Relaxed structures: ZrMo2O8

Hydrostatic pressure was applied to ZrMo2O8. The atoms and the lattice relaxed at each pressure.

ZrMo2O8 (P-3m1), relaxed in rev-vdW-DF2 (VASP):
{"group": "P-3m1", "cell": {"a": 5.924, "c": 5.874}, "sites": [["Mo", "2d", "1/3", "2/3", 0.2997], ["O", "2d", "1/3", "2/3", 0.5916], ["O", "6i", 0.1675, 0.335, 0.201], ["Zr", "1a", 0, 0, 0]]}

ZrMo2O8 (P-3m1), relaxed in SCAN+rVV10 (VASP):
{"group": "P-3m1", "cell": {"a": 5.887, "c": 5.788}, "sites": [["Mo", "2d", "1/3", "2/3", 0.3026], ["O", "2d", "1/3", "2/3", 0.5972], ["O", "6i", 0.1676, 0.3351, 0.2033], ["Zr", "1a", 0, 0, 0]]}

ZrMo2O8 (P-3m1), at 1.5 GPa, relaxed in rev-vdW-DF2 (VASP):
{"group": "P-3m1", "cell": {"a": 6.025, "c": 4.865}, "sites": [["Mo", "2d", "1/3", "2/3", 0.3342], ["O", "2d", "1/3", "2/3", 0.6868], ["O", "6i", 0.1677, 0.3354, 0.2329], ["Zr", "1a", 0, 0, 0]]}

ZrMo2O8 (P-3m1), at 1.5 GPa, relaxed in r2SCAN+rVV10 (VASP):
{"group": "P-3m1", "cell": {"a": 6.024, "c": 4.693}, "sites": [["Mo", "2d", "1/3", "2/3", 0.3388], ["O", "2d", "1/3", "2/3", 0.703], ["O", "6i", 0.1679, 0.3359, 0.2382], ["Zr", "1a", 0, 0, 0]]}

ZrMo2O8 (P-3m1), at 1.5 GPa, relaxed in SCAN+rVV10 (VASP):
{"group": "P-3m1", "cell": {"a": 6.02, "c": 4.671}, "sites": [["Mo", "2d", "1/3", "2/3", 0.3393], ["O", "2d", "1/3", "2/3", 0.7051], ["O", "6i", 0.1681, 0.3361, 0.2386], ["Zr", "1a", 0, 0, 0]]}

ZrMo2O8 (P-3m1), at 3 GPa, relaxed in rev-vdW-DF2 (VASP):
{"group": "P-3m1", "cell": {"a": 6.045, "c": 4.616}, "sites": [["Mo", "2d", "1/3", "2/3", 0.3416], ["O", "2d", "1/3", "2/3", 0.714], ["O", "6i", 0.1676, 0.3352, 0.2417], ["Zr", "1a", 0, 0, 0]]}

ZrMo2O8 (P-3m1), at 3 GPa, relaxed in r2SCAN+rVV10 (VASP):
{"group": "P-3m1", "cell": {"a": 6.034, "c": 4.525}, "sites": [["Mo", "2d", "1/3", "2/3", 0.3432], ["O", "2d", "1/3", "2/3", 0.7215], ["O", "6i", 0.1678, 0.3357, 0.2442], ["Zr", "1a", 0, 0, 0]]}

ZrMo2O8 (P-3m1), at 3 GPa, relaxed in SCAN+rVV10 (VASP):
{"group": "P-3m1", "cell": {"a": 6.028, "c": 4.514}, "sites": [["Mo", "2d", "1/3", "2/3", 0.3442], ["O", "2d", "1/3", "2/3", 0.7233], ["O", "6i", 0.168, 0.3359, 0.2445], ["Zr", "1a", 0, 0, 0]]}

ZrMo2O8 (P-3m1), at 4.5 GPa, relaxed in rev-vdW-DF2 (VASP):
{"group": "P-3m1", "cell": {"a": 6.055, "c": 4.469}, "sites": [["Mo", "2d", "1/3", "2/3", 0.3444], ["O", "2d", "1/3", "2/3", 0.7298], ["O", "6i", 0.1675, 0.335, 0.2467], ["Zr", "1a", 0, 0, 0]]}

ZrMo2O8 (P-3m1), at 4.5 GPa, relaxed in r2SCAN+rVV10 (VASP):
{"group": "P-3m1", "cell": {"a": 6.04, "c": 4.414}, "sites": [["Mo", "2d", "1/3", "2/3", 0.3449], ["O", "2d", "1/3", "2/3", 0.7335], ["O", "6i", 0.1677, 0.3355, 0.248], ["Zr", "1a", 0, 0, 0]]}

ZrMo2O8 (P-3m1), at 4.5 GPa, relaxed in SCAN+rVV10 (VASP):
{"group": "P-3m1", "cell": {"a": 6.033, "c": 4.411}, "sites": [["Mo", "2d", "1/3", "2/3", 0.3453], ["O", "2d", "1/3", "2/3", 0.7339], ["O", "6i", 0.1678, 0.3357, 0.2479], ["Zr", "1a", 0, 0, 0]]}

ZrMo2O8 (P-3m1), at 6 GPa, relaxed in rev-vdW-DF2 (VASP):
{"group": "P-3m1", "cell": {"a": 6.059, "c": 4.366}, "sites": [["Mo", "2d", "1/3", "2/3", 0.3459], ["O", "2d", "1/3", "2/3", 0.7411], ["O", "6i", 0.1674, 0.3348, 0.2505], ["Zr", "1a", 0, 0, 0]]}

ZrMo2O8 (P-3m1), at 6 GPa, relaxed in r2SCAN+rVV10 (VASP):
{"group": "P-3m1", "cell": {"a": 6.042, "c": 4.329}, "sites": [["Mo", "2d", "1/3", "2/3", 0.3458], ["O", "2d", "1/3", "2/3", 0.7428], ["O", "6i", 0.1676, 0.3352, 0.251], ["Zr", "1a", 0, 0, 0]]}

ZrMo2O8 (P-3m1), at 6 GPa, relaxed in SCAN+rVV10 (VASP):
{"group": "P-3m1", "cell": {"a": 6.045, "c": 4.311}, "sites": [["Mo", "2d", "1/3", "2/3", 0.3438], ["O", "2d", "1/3", "2/3", 0.7424], ["O", "6i", 0.1678, 0.3355, 0.2505], ["Zr", "1a", 0, 0, 0]]}
